Relaxed structures: ZrSiS

A uniaxial stress strained ZrSiS along [100]. Positive strain is tensile. The atoms and the rest of the lattice relaxed, so that the only stress is the imposed one.

ZrSiS (P4/nmm), relaxed in PBE (Quantum ESPRESSO):
{"group": "P4/nmm", "origin": 2, "cell": {"a": 3.55, "c": 8.17}, "sites": [["S", "2c", 0.25, 0.25, 0.378], ["Si", "2a", 0.25, 0.75, 0], ["Zr", "2c", 0.25, 0.25, 0.732]]}

ZrSiS (P4/nmm), relaxed in AM05 (SIESTA):
{"group": "P4/nmm", "origin": 2, "cell": {"a": 3.518, "c": 8.054}, "sites": [["S", "2c", 0.25, 0.25, 0.3797], ["Si", "2a", 0.25, 0.75, 0], ["Zr", "2c", 0.25, 0.25, 0.7305]]}

ZrSiS (P4/nmm), -0.8% uniaxial strain along [100], relaxed in PBE (Quantum ESPRESSO):
{"group": "Pmmn", "origin": 2, "cell": {"a": 3.521, "b": 3.555, "c": 8.193}, "sites": [["S", "2b", 0.25, 0.75, 0.6221], ["Si", "2a", 0.25, 0.25, 0.0002], ["Zr", "2b", 0.25, 0.75, 0.2675]]}

ZrSiS (P4/nmm), +0.8% uniaxial strain along [100], relaxed in PBE (Quantum ESPRESSO):
{"group": "Pmmn", "origin": 2, "cell": {"a": 3.545, "b": 3.578, "c": 8.149}, "sites": [["S", "2b", 0.25, 0.75, 0.622], ["Si", "2a", 0.25, 0.25, 0.0002], ["Zr", "2b", 0.25, 0.75, 0.2685]]}

ZrSiS (P4/nmm), +1.6% uniaxial strain along [100], relaxed in PBE (Quantum ESPRESSO):
{"group": "Pmmn", "origin": 2, "cell": {"a": 3.54, "b": 3.607, "c": 8.129}, "sites": [["S", "2b", 0.25, 0.75, 0.622], ["Si", "2a", 0.25, 0.25, 0.0005], ["Zr", "2b", 0.25, 0.75, 0.2689]]}

ZrSiS (P4/nmm), +1.6% uniaxial strain along [100], relaxed in PBEsol (GPAW):
{"group": "Pmmn", "origin": 2, "cell": {"a": 3.503, "b": 3.572, "c": 8.005}, "sites": [["S", "2b", 0.25, 0.75, 0.6207], ["Si", "2a", 0.25, 0.25, 0.0006], ["Zr", "2b", 0.25, 0.75, 0.2713]]}

ZrSiS (P4/nmm), +1.6% uniaxial strain along [100], relaxed in r2SCAN (VASP):
{"group": "Pmmn", "origin": 2, "cell": {"a": 3.538, "b": 3.604, "c": 8.116}, "sites": [["S", "2b", 0.25, 0.75, 0.6227], ["Si", "2a", 0.25, 0.25, 0.0003], ["Zr", "2b", 0.25, 0.75, 0.2688]]}

ZrSiS (P4/nmm), +1.6% uniaxial strain along [100], relaxed in AM05 (SIESTA):
{"group": "Pmmn", "origin": 2, "cell": {"a": 3.505, "b": 3.574, "c": 8.019}, "sites": [["S", "2b", 0.25, 0.75, 0.6206], ["Si", "2a", 0.25, 0.25, 0.0006], ["Zr", "2b", 0.25, 0.75, 0.2703]]}

ZrSiS (P4/nmm), +1.6% uniaxial strain along [100], other dimensions held, relaxed in PBE (Quantum ESPRESSO):
{"group": "Pmmn", "origin": 2, "cell": {"a": 3.55, "b": 3.607, "c": 8.171}, "sites": [["S", "2b", 0.25, 0.75, 0.6224], ["Si", "2a", 0.25, 0.25, 0.0004], ["Zr", "2b", 0.25, 0.75, 0.2683]]}
